Relaxed structures: Ga2BiSbO8

One point defect at a time was put into Ga2BiSbO8: Ga vacancy; Bi vacancy; Ga-on-Bi antisite. The perfect cell has 48 atoms. Its lattice was held, and the atoms relaxed.

Ga2BiSbO8 (Cmmm), relaxed in PBEsol:
{"group": "Cmmm", "cell": {"a": 6.478, "b": 6.657, "c": 6.313}, "sites": [["Bi", "2a", 0, 0, 0], ["Ga", "4l", 0, 0.5, 0.2569], ["O", "4g", 0.1816, 0.5, 0], ["O", "4h", 0.1938, 0.5, 0.5], ["O", "8n", 0, 0.2002, 0.2623], ["Sb", "2d", 0, 0, 0.5]]}

Ga2BiSbO8 (Cmmm), relaxed in r2SCAN+D4:
{"group": "Cmmm", "cell": {"a": 6.445, "b": 6.608, "c": 6.279}, "sites": [["Bi", "2a", 0, 0, 0], ["Ga", "4l", 0, 0.5, 0.2572], ["O", "4g", 0.183, 0.5, 0], ["O", "4h", 0.195, 0.5, 0.5], ["O", "8n", 0, 0.2002, 0.2623], ["Sb", "2d", 0, 0, 0.5]]}

A neutral Ga vacancy in Ga2BiSbO8 (Cmmm), 48-atom cell, spin-polarized, relaxed in r2SCAN:
{"group": "Fmm2", "cell": {"a": 12.924, "b": 13.27, "c": 12.577}, "sites": [["Bi", "8c", 0, 0.2446, 0.2521], ["Bi", "8d", 0.2471, 0, 0.2514], ["Ga", "4a", 0, 0, 0.1159], ["Ga", "4a", 0, 0, 0.6306], ["Ga", "4a", 0, 0, 0.8757], ["Ga", "8b", 0.25, 0.25, 0.1217], ["Ga", "8b", 0.25, 0.25, 0.3787], ["O", "8c", 0, 0.1485, 0.8799], ["O", "8c", 0, 0.149, 0.6191], ["O", "8c", 0, 0.1504, 0.3831], ["O", "8c", 0, 0.1515, 0.1159], ["O", "8d", 0.0914, 0, 0.2352], ["O", "8d", 0.0941, 0, 0.7525], ["O", "8d", 0.0959, 0, 0.9972], ["O", "8d", 0.0999, 0, 0.5106], ["O", "16e", 0.1533, 0.2493, 0.0003], ["O", "16e", 0.1591, 0.2491, 0.7498], ["O", "16e", 0.2466, 0.0992, 0.383], ["O", "16e", 0.2495, 0.1, 0.6185], ["Sb", "8c", 0, 0.2488, 0.4982], ["Sb", "8d", 0.2447, 0, 0.0009]]}

A neutral Ga vacancy in Ga2BiSbO8 (Cmmm), 48-atom cell, spin-polarized, relaxed in PBEsol:
{"group": "Fmm2", "cell": {"a": 12.956, "b": 13.315, "c": 12.625}, "sites": [["Bi", "8c", 0, 0.2445, 0.2523], ["Bi", "8d", 0.2474, 0, 0.2509], ["Ga", "4a", 0, 0, 0.1157], ["Ga", "4a", 0, 0, 0.6255], ["Ga", "4a", 0, 0, 0.8756], ["Ga", "8b", 0.25, 0.25, 0.1221], ["Ga", "8b", 0.25, 0.25, 0.3783], ["O", "8c", 0, 0.149, 0.8804], ["O", "8c", 0, 0.1492, 0.3833], ["O", "8c", 0, 0.1505, 0.1159], ["O", "8c", 0, 0.1511, 0.6212], ["O", "8d", 0.0911, 0, 0.2365], ["O", "8d", 0.0929, 0, 0.7513], ["O", "8d", 0.0971, 0, 0.9967], ["O", "8d", 0.1006, 0, 0.5125], ["O", "16e", 0.1538, 0.2497, 0.0002], ["O", "16e", 0.1596, 0.2499, 0.25], ["O", "16e", 0.248, 0.1, 0.3819], ["O", "16e", 0.2488, 0.101, 0.1188], ["Sb", "8c", 0, 0.2484, 0.4988], ["Sb", "8d", 0.2488, 0, 0.0003]]}

A neutral Ga vacancy in Ga2BiSbO8 (Cmmm), 48-atom cell, spin-polarized, relaxed in r2SCAN+D4:
{"group": "Fmm2", "cell": {"a": 12.889, "b": 13.215, "c": 12.559}, "sites": [["Bi", "8c", 0, 0.2439, 0.2522], ["Bi", "8d", 0.2469, 0, 0.2514], ["Ga", "4a", 0, 0, 0.1158], ["Ga", "4a", 0, 0, 0.6305], ["Ga", "4a", 0, 0, 0.8756], ["Ga", "8b", 0.25, 0.25, 0.1217], ["Ga", "8b", 0.25, 0.25, 0.3787], ["O", "8c", 0, 0.1488, 0.8798], ["O", "8c", 0, 0.149, 0.6194], ["O", "8c", 0, 0.1493, 0.3834], ["O", "8c", 0, 0.1512, 0.1157], ["O", "8d", 0.0912, 0, 0.2356], ["O", "8d", 0.0942, 0, 0.7525], ["O", "8d", 0.096, 0, 0.9971], ["O", "8d", 0.0996, 0, 0.51], ["O", "16e", 0.1533, 0.2494, 0.0003], ["O", "16e", 0.1591, 0.2495, 0.7498], ["O", "16e", 0.2467, 0.0994, 0.383], ["O", "16e", 0.2495, 0.1002, 0.6185], ["Sb", "8c", 0, 0.2485, 0.4982], ["Sb", "8d", 0.245, 0, 0.0009]]}

A neutral Bi vacancy in Ga2BiSbO8 (Cmmm), 48-atom cell, spin-polarized, relaxed in r2SCAN:
{"group": "Fmmm", "cell": {"a": 12.577, "b": 12.924, "c": 13.27}, "sites": [["Bi", "4b", 0, 0, 0.5], ["Bi", "8c", 0, 0.25, 0.25], ["Ga", "16n", 0.1265, 0, 0.2495], ["Ga", "16o", 0.1305, 0.2492, 0], ["O", "8h", 0, 0.1621, 0.5], ["O", "8h", 0, 0.1656, 0], ["O", "16k", 0.25, 0.0972, 0.25], ["O", "16m", 0, 0.0922, 0.2548], ["O", "16n", 0.1318, 0, 0.4013], ["O", "16n", 0.1332, 0, 0.1035], ["O", "16o", 0.2492, 0.1527, 0], ["O", "32p", 0.132, 0.2497, 0.1503], ["Sb", "8f", 0.25, 0.25, 0.25], ["Sb", "8g", 0.2432, 0, 0]]}

A neutral Bi vacancy in Ga2BiSbO8 (Cmmm), 48-atom cell, spin-polarized, relaxed in PBEsol:
{"group": "Fmmm", "cell": {"a": 12.625, "b": 12.956, "c": 13.315}, "sites": [["Bi", "4b", 0, 0, 0.5], ["Bi", "8c", 0, 0.25, 0.25], ["Ga", "16n", 0.1265, 0, 0.2484], ["Ga", "16o", 0.13, 0.2482, 0], ["O", "8h", 0, 0.1632, 0.5], ["O", "8h", 0, 0.1633, 0], ["O", "16k", 0.25, 0.0969, 0.25], ["O", "16m", 0, 0.0917, 0.2557], ["O", "16n", 0.1318, 0, 0.103], ["O", "16n", 0.1321, 0, 0.401], ["O", "16o", 0.2498, 0.1535, 0], ["O", "32p", 0.1316, 0.2493, 0.15], ["Sb", "8f", 0.25, 0.25, 0.25], ["Sb", "8g", 0.2421, 0, 0]]}

A neutral Bi vacancy in Ga2BiSbO8 (Cmmm), 48-atom cell, spin-polarized, relaxed in r2SCAN+D4:
{"group": "Fmmm", "cell": {"a": 12.559, "b": 12.889, "c": 13.215}, "sites": [["Bi", "4b", 0, 0, 0.5], ["Bi", "8c", 0, 0.25, 0.25], ["Ga", "16n", 0.1265, 0, 0.2495], ["Ga", "16o", 0.1304, 0.249, 0], ["O", "8h", 0, 0.1623, 0.5], ["O", "8h", 0, 0.1644, 0], ["O", "16k", 0.25, 0.0972, 0.25], ["O", "16m", 0, 0.0922, 0.255], ["O", "16n", 0.1319, 0, 0.4012], ["O", "16n", 0.1324, 0, 0.1033], ["O", "16o", 0.2493, 0.1527, 0], ["O", "32p", 0.1319, 0.2496, 0.1501], ["Sb", "8f", 0.25, 0.25, 0.25], ["Sb", "8g", 0.243, 0, 0]]}

A neutral Ga-on-Bi antisite in Ga2BiSbO8 (Cmmm), 48-atom cell, spin-polarized, relaxed in r2SCAN:
{"group": "Fmmm", "cell": {"a": 12.577, "b": 12.924, "c": 13.27}, "sites": [["Bi", "4b", 0, 0, 0.5], ["Bi", "8c", 0, 0.25, 0.25], ["Ga", "4a", 0, 0, 0], ["Ga", "16n", 0.1276, 0, 0.246], ["Ga", "16o", 0.1306, 0.2469, 0.5], ["O", "8h", 0, 0.1524, 0], ["O", "8h", 0, 0.1609, 0.5], ["O", "16k", 0.25, 0.0978, 0.25], ["O", "16m", 0, 0.0922, 0.2535], ["O", "16n", 0.122, 0, 0.0969], ["O", "16n", 0.1336, 0, 0.4007], ["O", "16o", 0.2481, 0.153, 0], ["O", "32p", 0.1307, 0.2484, 0.1495], ["Sb", "8f", 0.25, 0.25, 0.25], ["Sb", "8g", 0.2428, 0, 0]]}

A neutral Ga-on-Bi antisite in Ga2BiSbO8 (Cmmm), 48-atom cell, spin-polarized, relaxed in PBEsol (doubtful):
{"group": "Fmmm", "cell": {"a": 12.625, "b": 12.956, "c": 13.315}, "sites": [["Bi", "4b", 0, 0, 0.5], ["Bi", "8c", 0, 0.25, 0.25], ["Ga", "4a", 0, 0, 0], ["Ga", "16n", 0.1276, 0, 0.2459], ["Ga", "16o", 0.1253, 0.2447, 0], ["O", "8h", 0, 0.1517, 0], ["O", "8h", 0, 0.1606, 0.5], ["O", "16k", 0.25, 0.0969, 0.25], ["O", "16m", 0, 0.0913, 0.2539], ["O", "16n", 0.1236, 0, 0.0973], ["O", "16n", 0.1336, 0, 0.3999], ["O", "16o", 0.2499, 0.1538, 0.5], ["O", "32p", 0.1312, 0.2491, 0.15], ["Sb", "8f", 0.25, 0.25, 0.25], ["Sb", "8g", 0.2441, 0, 0]]}

A neutral Ga-on-Bi antisite in Ga2BiSbO8 (Cmmm), 48-atom cell, spin-polarized, relaxed in r2SCAN+D4:
{"group": "Fmmm", "cell": {"a": 12.559, "b": 12.889, "c": 13.215}, "sites": [["Bi", "4b", 0, 0, 0.5], ["Bi", "8c", 0, 0.25, 0.25], ["Ga", "4a", 0, 0, 0], ["Ga", "16n", 0.1276, 0, 0.2462], ["Ga", "16o", 0.1306, 0.2469, 0.5], ["O", "8h", 0, 0.1524, 0], ["O", "8h", 0, 0.1608, 0.5], ["O", "16k", 0.25, 0.0978, 0.25], ["O", "16m", 0, 0.0922, 0.2538], ["O", "16n", 0.1218, 0, 0.0971], ["O", "16n", 0.1336, 0, 0.4006], ["O", "16o", 0.248, 0.1529, 0], ["O", "32p", 0.1307, 0.2483, 0.1494], ["Sb", "8f", 0.25, 0.25, 0.25], ["Sb", "8g", 0.2428, 0, 0]]}
